Computed properties of WFeCu2Sb2 (P4mm)

WFeCu2Sb2 was built from MoFeCu2Sb2 (P4mm; itself made from CuMnAs by substitution) by replacing Mo by W.

The geometry is from PBEsol (VASP, 500 eV cutoff) under symmetry constraints.

Computing times, on virtual CPUs of a shared server
Method | k-points | One run
PBEsol (VASP) | 10×10×6 | 4.6 min on 2 CPUs
One run is the wall time to compute the 6-atom cell from scratch, at fixed geometry with those k-points, plus any analysis of its bands, orbitals and charges, which differs between methods.

The density of states is a broadened average over interpolated bands, and can be 20% or more from the value at the Fermi level itself. Bulk WFeCu2Sb2 was computed with parallel spins. At its relaxed geometry under PBEsol, one antiparallel start ends about 20 meV per magnetic atom lower, so the moment, gap and stability given are not the ground state's.

Tetragonal, P4mm (No. 99), with a = 3.605 Å, c = 7.337 Å
Fe 1b (1/2, 1/2, 0.753)
Cu 2c (0, 1/2, 0.514)
W 1a (0, 0, 0.256)
Sb 1a (0, 0, 0.846), 1b (1/2, 1/2, 0.116)

Method | Formation energy (eV/atom) | Spin moment per atom (μB) | Volume per atom (Å³) | Density of states at E_F (states/eV per atom)
PBEsol | 0.360 | 0.28 | 15.89 | 0.74

It has no band gap in PBEsol, and the states at the Fermi level are mainly Fe d and W d. The machine-learned potential SevenNet-l3i5 has no result, as it relaxes the crystal to another structure.

In PBEsol it is unstable against its elements.